Relaxed structures: Cr2B

In Cr2B, one B atom in 8 was replaced by F or S. All runs used one cell of 24 atoms, in which the atoms and the lattice relaxed.

F substituting for B in Cr2B (I4/mcm), 1 in 8, relaxed in r2SCAN:
{"group": "I422", "cell": {"a": 7.252, "c": 8.593}, "sites": [["B", "2b", 0, 0, 0.5], ["B", "4c", 0, 0.5, 0], ["B", "4d", 0, 0.5, 0.25], ["B", "4e", 0, 0, 0.2782], ["Cr", "16k", 0.0827, 0.2549, 0.8674], ["Cr", "16k", 0.0871, 0.2535, 0.3774], ["F", "2a", 0, 0, 0]]}

F substituting for B in Cr2B (I4/mcm), 1 in 8, relaxed in PBEsol:
{"group": "I422", "cell": {"a": 7.216, "c": 8.575}, "sites": [["B", "2b", 0, 0, 0.5], ["B", "4c", 0, 0.5, 0], ["B", "4d", 0, 0.5, 0.25], ["B", "4e", 0, 0, 0.276], ["Cr", "16k", 0.0832, 0.2546, 0.8681], ["Cr", "16k", 0.088, 0.2533, 0.3775], ["F", "2a", 0, 0, 0]]}

F substituting for B in Cr2B (I4/mcm), 1 in 8, relaxed in HSE06:
{"group": "I422", "cell": {"a": 7.229, "c": 8.521}, "sites": [["B", "2b", 0, 0, 0.5], ["B", "4c", 0, 0.5, 0], ["B", "4d", 0, 0.5, 0.25], ["B", "4e", 0, 0, 0.2802], ["Cr", "16k", 0.0819, 0.2546, 0.3776], ["Cr", "16k", 0.0827, 0.2548, 0.8623], ["F", "2a", 0, 0, 0]]}

F substituting for B in Cr2B (I4/mcm), 1 in 8, relaxed in HISS:
{"group": "I422", "cell": {"a": 7.188, "c": 8.532}, "sites": [["B", "2b", 0, 0, 0.5], ["B", "4c", 0, 0.5, 0], ["B", "4d", 0, 0.5, 0.25], ["B", "4e", 0, 0, 0.2826], ["Cr", "16k", 0.0764, 0.2553, 0.377], ["Cr", "16k", 0.0821, 0.2511, 0.8623], ["F", "2a", 0, 0, 0]]}

S substituting for B in Cr2B (I4/mcm), 1 in 8, relaxed in r2SCAN:
{"group": "I422", "cell": {"a": 7.278, "c": 8.567}, "sites": [["B", "2b", 0, 0, 0.5], ["B", "4c", 0, 0.5, 0], ["B", "4d", 0, 0.5, 0.25], ["B", "4e", 0, 0, 0.2705], ["Cr", "16k", 0.0849, 0.2515, 0.3761], ["Cr", "16k", 0.0851, 0.253, 0.8694], ["S", "2a", 0, 0, 0]]}

S substituting for B in Cr2B (I4/mcm), 1 in 8, relaxed in PBEsol:
{"group": "I422", "cell": {"a": 7.247, "c": 8.538}, "sites": [["B", "2b", 0, 0, 0.5], ["B", "4c", 0, 0.5, 0], ["B", "4d", 0, 0.5, 0.25], ["B", "4e", 0, 0, 0.2693], ["Cr", "16k", 0.0854, 0.2514, 0.3762], ["Cr", "16k", 0.0856, 0.2528, 0.8696], ["S", "2a", 0, 0, 0]]}

S substituting for B in Cr2B (I4/mcm), 1 in 8, relaxed in HSE06:
{"group": "I422", "cell": {"a": 7.222, "c": 8.516}, "sites": [["B", "2b", 0, 0, 0.5], ["B", "4c", 0, 0.5, 0], ["B", "4d", 0, 0.5, 0.25], ["B", "4e", 0, 0, 0.2699], ["Cr", "16k", 0.0832, 0.2514, 0.3757], ["Cr", "16k", 0.0835, 0.2527, 0.8687], ["S", "2a", 0, 0, 0]]}

S substituting for B in Cr2B (I4/mcm), 1 in 8, relaxed in HISS:
{"group": "I422", "cell": {"a": 7.177, "c": 8.498}, "sites": [["B", "2b", 0, 0, 0.5], ["B", "4c", 0, 0.5, 0], ["B", "4d", 0, 0.5, 0.25], ["B", "4e", 0, 0, 0.2701], ["Cr", "16k", 0.0819, 0.2517, 0.3751], ["Cr", "16k", 0.0829, 0.2527, 0.8689], ["S", "2a", 0, 0, 0]]}
